Relaxed structures: Ti6Mn3TlIn2

In Ti6Mn3TlIn2, every In atom was replaced by Al, Cd or Sn. Each began in the structure of Ti6Mn3TlIn2, and the atoms and the lattice relaxed within its symmetry.

Ti6Mn3TlIn2 (Cmmm), relaxed in PBEsol (our DFT code):
{"group": "Cmmm", "cell": {"a": 4.254, "b": 12.762, "c": 6.958}, "sites": [["In", "4j", 0, 0.1687, 0.5], ["Mn", "2b", 0, 0.5, 0], ["Mn", "4i", 0, 0.1665, 0], ["Ti", "4k", 0, 0, 0.1992], ["Ti", "8n", 0, 0.3333, 0.1989], ["Tl", "2c", 0, 0.5, 0.5]]}

Ti6Mn3TlIn2 (Cmmm), relaxed in LDA (VASP):
{"group": "Cmmm", "cell": {"a": 4.211, "b": 12.635, "c": 6.889}, "sites": [["In", "4j", 0, 0.1688, 0.5], ["Mn", "2b", 0, 0.5, 0], ["Mn", "4i", 0, 0.1665, 0], ["Ti", "4k", 0, 0, 0.199], ["Ti", "8n", 0, 0.3332, 0.1987], ["Tl", "2c", 0, 0.5, 0.5]]}

Ti6Mn3TlIn2 (Cmmm), relaxed in vdW-DF3-opt2 (Quantum ESPRESSO):
{"group": "Cmmm", "cell": {"a": 4.267, "b": 12.798, "c": 7.004}, "sites": [["In", "4j", 0, 0.1688, 0.5], ["Mn", "2b", 0, 0.5, 0], ["Mn", "4i", 0, 0.1666, 0], ["Ti", "4k", 0, 0, 0.1987], ["Ti", "8n", 0, 0.3332, 0.1984], ["Tl", "2c", 0, 0.5, 0.5]]}

Ti6Mn3TlIn2 (Cmmm), relaxed in HISS+SOC (our DFT code):
{"group": "Cmmm", "cell": {"a": 4.423, "b": 13.254, "c": 6.454}, "sites": [["In", "4j", 0, 0.1685, 0.5], ["Mn", "2b", 0, 0.5, 0], ["Mn", "4i", 0, 0.1664, 0], ["Ti", "4k", 0, 0, 0.2099], ["Ti", "8n", 0, 0.3335, 0.2088], ["Tl", "2c", 0, 0.5, 0.5]]}

Ti6Mn3Al2Tl (Cmmm), relaxed in PBEsol (our DFT code):
{"group": "Cmmm", "cell": {"a": 4.271, "b": 12.824, "c": 6.486}, "sites": [["Al", "4j", 0, 0.1707, 0.5], ["Mn", "2b", 0, 0.5, 0], ["Mn", "4i", 0, 0.167, 0], ["Ti", "4k", 0, 0, 0.2116], ["Ti", "8n", 0, 0.3317, 0.2136], ["Tl", "2c", 0, 0.5, 0.5]]}

Ti6Mn3Al2Tl (Cmmm), relaxed in HSE06 (our DFT code):
{"group": "Cmmm", "cell": {"a": 4.355, "b": 13.067, "c": 6.317}, "sites": [["Al", "4j", 0, 0.1697, 0.5], ["Mn", "2b", 0, 0.5, 0], ["Mn", "4i", 0, 0.167, 0], ["Ti", "4k", 0, 0, 0.215], ["Ti", "8n", 0, 0.3312, 0.2176], ["Tl", "2c", 0, 0.5, 0.5]]}

Ti6Mn3Al2Tl (Cmmm), relaxed in HISS+SOC (our DFT code):
{"group": "Cmmm", "cell": {"a": 4.371, "b": 13.11, "c": 6.233}, "sites": [["Al", "4j", 0, 0.1695, 0.5], ["Mn", "2b", 0, 0.5, 0], ["Mn", "4i", 0, 0.1668, 0], ["Ti", "4k", 0, 0, 0.217], ["Ti", "8n", 0, 0.3311, 0.2194], ["Tl", "2c", 0, 0.5, 0.5]]}

Ti6Mn3TlCd2 (Cmmm), relaxed in PBEsol (our DFT code):
{"group": "Cmmm", "cell": {"a": 4.245, "b": 12.748, "c": 6.902}, "sites": [["Cd", "4j", 0, 0.1703, 0.5], ["Mn", "2b", 0, 0.5, 0], ["Mn", "4i", 0, 0.1664, 0], ["Ti", "4k", 0, 0, 0.201], ["Ti", "8n", 0, 0.3326, 0.2015], ["Tl", "2c", 0, 0.5, 0.5]]}

Ti6Mn3TlCd2 (Cmmm), relaxed in HSE06 (our DFT code):
{"group": "Cmmm", "cell": {"a": 4.334, "b": 13.003, "c": 6.745}, "sites": [["Cd", "4j", 0, 0.1701, 0.5], ["Mn", "2b", 0, 0.5, 0], ["Mn", "4i", 0, 0.1664, 0], ["Ti", "4k", 0, 0, 0.2023], ["Ti", "8n", 0, 0.3323, 0.2032], ["Tl", "2c", 0, 0.5, 0.5]]}

Ti6Mn3TlCd2 (Cmmm), relaxed in HISS+SOC (our DFT code):
{"group": "Cmmm", "cell": {"a": 4.361, "b": 13.094, "c": 6.604}, "sites": [["Cd", "4j", 0, 0.1701, 0.5], ["Mn", "2b", 0, 0.5, 0], ["Mn", "4i", 0, 0.1664, 0], ["Ti", "4k", 0, 0, 0.2048], ["Ti", "8n", 0, 0.3321, 0.2058], ["Tl", "2c", 0, 0.5, 0.5]]}

Ti6Mn3TlSn2 (Cmmm), relaxed in PBEsol (our DFT code):
{"group": "Cmmm", "cell": {"a": 4.209, "b": 12.629, "c": 7.198}, "sites": [["Mn", "2b", 0, 0.5, 0], ["Mn", "4i", 0, 0.1666, 0], ["Sn", "4j", 0, 0.1661, 0.5], ["Ti", "4k", 0, 0, 0.195], ["Ti", "8n", 0, 0.3328, 0.1957], ["Tl", "2c", 0, 0.5, 0.5]]}

Ti6Mn3TlSn2 (Cmmm), relaxed in LDA (VASP):
{"group": "Cmmm", "cell": {"a": 4.168, "b": 12.504, "c": 7.14}, "sites": [["Mn", "2b", 0, 0.5, 0], ["Mn", "4i", 0, 0.1665, 0], ["Sn", "4j", 0, 0.1659, 0.5], ["Ti", "4k", 0, 0, 0.1945], ["Ti", "8n", 0, 0.3329, 0.195], ["Tl", "2c", 0, 0.5, 0.5]]}

Ti6Mn3TlSn2 (Cmmm), relaxed in vdW-DF3-opt2 (Quantum ESPRESSO):
{"group": "Cmmm", "cell": {"a": 4.221, "b": 12.667, "c": 7.246}, "sites": [["Mn", "2b", 0, 0.5, 0], ["Mn", "4i", 0, 0.1666, 0], ["Sn", "4j", 0, 0.1663, 0.5], ["Ti", "4k", 0, 0, 0.1946], ["Ti", "8n", 0, 0.3327, 0.1953], ["Tl", "2c", 0, 0.5, 0.5]]}

Ti6Mn3TlSn2 (Cmmm), relaxed in HSE06 (our DFT code):
{"group": "Cmmm", "cell": {"a": 4.284, "b": 12.857, "c": 7.026}, "sites": [["Mn", "2b", 0, 0.5, 0], ["Mn", "4i", 0, 0.1665, 0], ["Sn", "4j", 0, 0.166, 0.5], ["Ti", "4k", 0, 0, 0.1965], ["Ti", "8n", 0, 0.3329, 0.1969], ["Tl", "2c", 0, 0.5, 0.5]]}

Ti6Mn3Al2Tl (Cmmm), held on the lattice of Ti6Mn3TlIn2, relaxed in r2SCAN (our DFT code):
{"group": "Cmmm", "cell": {"a": 4.347, "b": 13.038, "c": 6.788}, "sites": [["Al", "4j", 0, 0.172, 0.5], ["Mn", "2b", 0, 0.5, 0], ["Mn", "4i", 0, 0.1669, 0], ["Ti", "4k", 0, 0, 0.2084], ["Ti", "8n", 0, 0.3321, 0.2096], ["Tl", "2c", 0, 0.5, 0.5]]}

Ti6Mn3Al2Tl (Cmmm), held on the lattice of Ti6Mn3TlIn2, relaxed in PBEsol (our DFT code):
{"group": "Cmmm", "cell": {"a": 4.254, "b": 12.762, "c": 6.958}, "sites": [["Al", "4j", 0, 0.1725, 0.5], ["Mn", "2b", 0, 0.5, 0], ["Mn", "4i", 0, 0.1668, 0], ["Ti", "4k", 0, 0, 0.2025], ["Ti", "8n", 0, 0.3318, 0.2045], ["Tl", "2c", 0, 0.5, 0.5]]}

Ti6Mn3Al2Tl (Cmmm), held on the lattice of Ti6Mn3TlIn2, relaxed in HSE06 (our DFT code):
{"group": "Cmmm", "cell": {"a": 4.386, "b": 13.182, "c": 6.595}, "sites": [["Al", "4j", 0, 0.1707, 0.5], ["Mn", "2b", 0, 0.5, 0], ["Mn", "4i", 0, 0.167, 0], ["Ti", "4k", 0, 0, 0.2106], ["Ti", "8n", 0, 0.3317, 0.2126], ["Tl", "2c", 0, 0.5, 0.5]]}

Ti6Mn3Al2Tl (Cmmm), held on the lattice of Ti6Mn3TlIn2, relaxed in HISS+SOC (our DFT code):
{"group": "Cmmm", "cell": {"a": 4.419, "b": 13.256, "c": 6.46}, "sites": [["Al", "4j", 0, 0.1702, 0.5], ["Mn", "2b", 0, 0.5, 0], ["Mn", "4i", 0, 0.1669, 0], ["Ti", "4k", 0, 0, 0.2136], ["Ti", "8n", 0, 0.3314, 0.2156], ["Tl", "2c", 0, 0.5, 0.5]]}
